Ca4Au2BiP (P2/m)

Ca4Au2BiP was modelled from Ba4Au2AsP (P2/m) by replacing Ba by Ca, then replacing As by Bi.

Method
Structure relaxed by r2SCAN in a DFT program. Relaxed separately: PBEsol and the machine-learned potential PET-OMat-S.

Computing times, on virtual CPUs of a shared Intel Xeon server
Method | k-points | One run
r2SCAN | 6×8×5 | 3 min on 4 CPUs
PBEsol | 6×8×5 | 2.2 min on 4 CPUs
r2SCAN+D3(BJ)-ATM | 6×8×5 | 2.4 min on 2 CPUs
HISS | 6×8×5 | 3.5 min on 8 CPUs
PET-OMat-S | n/a | under 1 s on 1 CPU
One run is the wall time to compute the 8-atom cell from scratch, at fixed geometry with those k-points, plus any analysis of its bands, orbitals and charges, which differs between methods.

The cell's proportions changed by 80% as it relaxed. To within 0.02 Å, the relaxed crystal has the higher symmetry P4/mmm. In a test of crystals so near a higher symmetry, about one in twenty had stopped over 1 meV per atom short of its minimum. The formation energy's elemental references include orthorhombic P.

Structure
data_Ca4Au2BiP
_symmetry_space_group_name_H-M 'P2/m'
_symmetry_Int_Tables_number 10
_cell_length_a 5.182
_cell_length_b 5.183
_cell_length_c 7.386
_cell_angle_alpha 90
_cell_angle_beta 90.02
_cell_angle_gamma 90
loop_
_atom_site_label
_atom_site_fract_x
_atom_site_fract_y
_atom_site_fract_z
P1 0 0 0.5
Bi1 0.5 0.5 0
Ca1 0.5003 0 0.2639
Ca2 0.0002 0.5 0.264
Au1 0 0 0
Au2 0.5 0.5 0.5

Properties
Property | Method and value
Formation energy (eV/atom) | r2SCAN gives −0.968, PBEsol gives −0.866, PET-OMat-S gives −0.866
Volume per atom (Å³) | r2SCAN gives 24.80, PBEsol gives 23.94, PET-OMat-S gives 25.40
Bulk modulus (GPa) | PET-OMat-S gives 46
Highest TO phonon at Γ (cm⁻¹) | r2SCAN gives 232, PBEsol gives 228, PET-OMat-S gives 218

It has no band gap in r2SCAN.

Stability
At 0 K, r2SCAN finds no imaginary vibration at the zone centre.